Relaxed structures: YbH2O2Cl

In YbH2O2Cl, one Cl atom in 4 was replaced by F, S or Se. All runs used one cell of 24 atoms, in which the atoms and the lattice relaxed.

YbH2O2Cl (P21/m), relaxed in r2SCAN:
{"group": "P2_1/m", "cell": {"a": 6.173, "b": 3.552, "c": 6.619, "beta": 105.49}, "sites": [["Cl", "2e", 0.2737, 0.75, 0.0783], ["H", "2e", 0.1343, 0.25, 0.8097], ["H", "2e", 0.3782, 0.75, 0.7332], ["O", "2e", 0.0473, 0.25, 0.6642], ["O", "2e", 0.3939, 0.75, 0.5914], ["Yb", "2e", 0.2162, 0.25, 0.3952]]}

YbH2O2Cl (P21/m), relaxed in PBEsol:
{"group": "P2_1/m", "cell": {"a": 6.168, "b": 3.508, "c": 6.49, "beta": 104.21}, "sites": [["Cl", "2e", 0.2751, 0.75, 0.0716], ["H", "2e", 0.1245, 0.25, 0.8147], ["H", "2e", 0.3742, 0.75, 0.7442], ["O", "2e", 0.0411, 0.25, 0.6646], ["O", "2e", 0.3946, 0.75, 0.5985], ["Yb", "2e", 0.2215, 0.25, 0.3967]]}

F substituting for Cl in YbH2O2Cl (P21/m), 1 in 4, relaxed in r2SCAN:
24
Lattice="0 -6.9731 0 6.2047 -3.4866 -0.0078 -1.7519 3.4866 6.385" pbc="T T T"
Cl 1.536 -6.104 0.503
Cl 1.536 -2.612 0.503
H 5.027 -6.028 1.225
H 5.027 -2.688 1.225
H 3.366 -4.358 1.649
H 3.396 -7.845 1.77
O 5.31 -6.126 2.146
O 5.31 -2.59 2.146
Yb 0.636 -4.358 2.566
O 3.047 -4.358 2.563
Yb 0.665 -0.872 2.551
O 3.019 -0.872 2.657
O 1.405 -6.083 3.82
O 1.405 -2.633 3.82
Yb 3.778 -6.047 3.916
Yb 3.778 -2.67 3.916
O -0.801 -0.872 4.243
O -0.898 -4.358 4.274
H 1.046 -2.633 4.719
H 1.046 0.89 4.719
H -0.611 -4.358 5.199
H -0.549 -0.872 5.178
F 3.099 -4.358 5.278
Cl 2.862 -0.872 5.938

F substituting for Cl in YbH2O2Cl (P21/m), 1 in 4, relaxed in PBEsol:
24
Lattice="0 -6.8991 0 6.1987 -3.4495 0.0677 -1.6726 3.4495 6.2816" pbc="T T T"
Cl 1.569 -6.043 0.481
Cl 1.569 -2.581 0.481
H 5.101 -5.923 1.242
H 5.101 -2.701 1.242
H 3.416 -4.312 1.609
H 3.458 -7.761 1.732
O 5.364 -6.056 2.179
O 5.364 -2.568 2.179
Yb 0.691 -4.312 2.541
O 3.076 -4.312 2.532
Yb 0.725 -0.862 2.539
O 3.057 -0.862 2.621
O 1.439 -6.022 3.825
O 1.439 -2.602 3.825
Yb 3.797 -5.981 3.9
Yb 3.797 -2.643 3.9
O -0.885 -4.312 4.206
O -0.784 -0.862 4.184
H 1.061 -2.606 4.734
H 1.061 0.881 4.734
H -0.608 -4.312 5.15
H -0.551 -0.862 5.139
F 3.131 -4.312 5.276
Cl 2.925 -0.862 5.94

S substituting for Cl in YbH2O2Cl (P21/m), 1 in 4, relaxed in r2SCAN:
24
Lattice="0 -7.1453 0 6.2963 -3.5726 0.2111 -1.5568 3.5726 6.4737" pbc="T T T"
Cl 1.739 -6.24 0.496
Cl 1.739 -2.692 0.496
H 5.283 -6.071 1.528
H 5.283 -2.86 1.528
H 3.731 -8.038 1.753
H 3.527 -4.466 1.895
O 5.577 -6.132 2.45
O 5.577 -2.799 2.45
Yb 0.924 -0.893 2.394
Yb 0.78 -4.466 2.649
O 3.26 -0.893 2.593
O 3.163 -4.466 2.793
O 1.492 -6.36 3.878
O 1.492 -2.572 3.878
Yb 3.837 -6.335 3.969
Yb 3.837 -2.596 3.969
O -0.845 -4.466 4.224
H 1.134 -2.562 4.778
H 1.134 0.776 4.778
O 5.052 -4.466 5.098
H -0.639 -4.466 5.167
H -0.546 -0.893 5.577
S 3.527 -4.466 5.973
Cl 3.109 -0.893 6.112

Se substituting for Cl in YbH2O2Cl (P21/m), 1 in 4, relaxed in r2SCAN:
24
Lattice="0 -7.1537 0 6.2789 -3.5768 0.2159 -1.5496 3.5768 6.5833" pbc="T T T"
Cl 1.745 -6.24 0.498
Cl 1.745 -2.702 0.498
H 5.272 -6.076 1.583
H 5.272 -2.866 1.583
H 3.825 -8.048 1.845
H 3.539 -4.471 1.956
Yb 0.955 -0.894 2.401
O 5.58 -6.132 2.5
O 5.58 -2.81 2.5
O 3.284 -0.894 2.644
Yb 0.806 -4.471 2.7
O 3.17 -4.471 2.851
O 1.504 -6.391 3.909
O 1.504 -2.551 3.909
Yb 3.85 -6.347 4.028
Yb 3.85 -2.595 4.028
O -0.81 -4.471 4.278
H 1.14 -2.529 4.805
H 1.14 0.74 4.805
H -0.61 -4.471 5.224
O 4.934 -4.471 5.216
H -0.652 -0.894 5.692
Se 3.268 -4.471 6.165
Cl 3.139 -0.894 6.188

Se substituting for Cl in YbH2O2Cl (P21/m), 1 in 4, relaxed in PBEsol:
24
Lattice="0 -7.0626 0 6.2429 -3.5313 0.2611 -1.4895 3.5313 6.4724" pbc="T T T"
Cl 1.761 -6.159 0.443
Cl 1.761 -2.669 0.443
H 5.29 -5.997 1.555
H 5.29 -2.832 1.555
H 3.89 -7.945 1.821
H 3.579 -4.414 1.882
Yb 0.989 -0.883 2.367
O 5.596 -6.068 2.487
O 5.596 -2.76 2.487
O 3.297 -0.883 2.605
Yb 0.85 -4.414 2.675
O 3.198 -4.414 2.788
O 1.529 -6.319 3.882
O 1.529 -2.509 3.882
Yb 3.855 -6.262 3.991
Yb 3.855 -2.567 3.991
O -0.783 -4.414 4.217
H 1.154 -2.495 4.791
H 1.154 0.729 4.791
H -0.597 -4.414 5.179
O 4.854 -4.414 5.233
H -0.697 -0.883 5.692
Se 3.144 -4.414 6.112
Cl 3.191 -0.883 6.196
